Relaxed structures: MnPSe3

Sheets with different numbers of (001) layers were taken from layered MnPSe3, stacked as in the bulk. Indices refer to the conventional cell of the ordered crystal (C2/m). Each sheet stands free in vacuum, and its atoms and in-plane lattice relaxed.

A sheet of MnPSe3 (C2/m), 1 layer, spin-polarized, relaxed in rev-vdW-DF2 (VASP):
10
Lattice="6.3018 0 0 -3.1509 5.4574 0 0 0 16.3623" pbc="T T F"
Se 2.163 0 6.498
Se -1.081 1.873 6.498
Se 2.07 3.584 6.498
P 0 0 7.062
Mn 3.151 1.819 8.181
Mn 0 3.638 8.181
P 0 0 9.3
Se 4.139 0 9.864
Se 1.081 1.873 9.864
Se -2.07 3.584 9.864

A sheet of MnPSe3 (C2/m), 2 layers, spin-polarized, relaxed in rev-vdW-DF2 (VASP):
20
Lattice="6.2978 0 0 -3.1489 5.4534 0 0 0 22.9988" pbc="T T F"
Se 2.161 0 6.499
Se 5.214 1.872 6.491
Se 2.065 3.581 6.491
P 6.294 0 7.062
Mn 3.144 1.824 8.171
Mn -0.005 3.629 8.171
P 6.292 0 9.302
Se 4.12 0 9.85
Se 1.077 1.88 9.855
Se 4.226 3.573 9.855
Se 0.121 0 13.148
Se 3.164 1.88 13.143
Se 0.015 3.573 13.143
P 4.248 0 13.697
Mn 1.098 1.824 14.828
Mn -2.051 3.629 14.828
P 4.245 0 15.937
Se 2.081 0 16.5
Se -0.973 1.872 16.508
Se 2.176 3.581 16.508
